Monoclinic In2AlAs3 from first principles

This crystal was built from In2AlAs3 (Imm2; itself made from InAs by substitution) by rearranging the Al and In atoms into a pattern of space group Cm.

How was it computed?
VASP relaxed the cell in PBE, with PBE PAW potentials (Al, As, In_d), a 450 eV cutoff, Gaussian smearing of 0.02 eV. That geometry also served for the hybrid HSE06@PBE (GPAW). A copy was also relaxed with the machine-learned potential MACE-MPA-0.

Computing times, on virtual CPUs of a shared server
Method | k-points | One run
PBE (VASP) | 4×4×4 | not given
HSE06@PBE (GPAW) | 3×3×2 | 2.4 min on 4 CPUs
MACE-MPA-0 | n/a | under 1 s on 1 CPU
One run is the wall time to compute the 12-atom cell from scratch, at fixed geometry with those k-points, plus any analysis of its bands, orbitals and charges, which differs between methods.

Where are the atoms?
data_In2AlAs3
_symmetry_space_group_name_H-M 'Cm'
_symmetry_Int_Tables_number 8
_cell_length_a 7.382
_cell_length_b 12.789
_cell_length_c 7.385
_cell_angle_alpha 90
_cell_angle_beta 109.43
_cell_angle_gamma 90
loop_
_atom_site_label
_atom_site_fract_x
_atom_site_fract_y
_atom_site_fract_z
Al1 0.4581 0.1662 0.8762
In1 0.4581 0.3298 0.3739
As1 0.8342 0 0.4962
As2 0.3461 0 0.9907
As3 0.3209 0.3239 0.9893
As4 0.3382 0.1654 0.5189
In2 0.9583 0 0.8758
In3 0.4572 0 0.3743

What is known of its stability?
At 0 K, MACE-MPA-0 finds no imaginary vibration at the zone centre. In PBE another ordering, of space group Cc, lies 9 meV/atom lower.

What does the calculation predict?
Band gap (eV): PBE gives 0.10, HSE06@PBE gives 0.68
Formation energy (eV/atom): PBE gives −0.308, MACE-MPA-0 gives −0.306
Volume per atom (Å³): PBE gives 27.40, MACE-MPA-0 gives 27.36
Bulk modulus (GPa): MACE-MPA-0 gives 59

The PBE gap is so narrow that the bands may be crossed or inverted. The tight-binding model GFN1-xTB has no result, as it failed a test of convergence.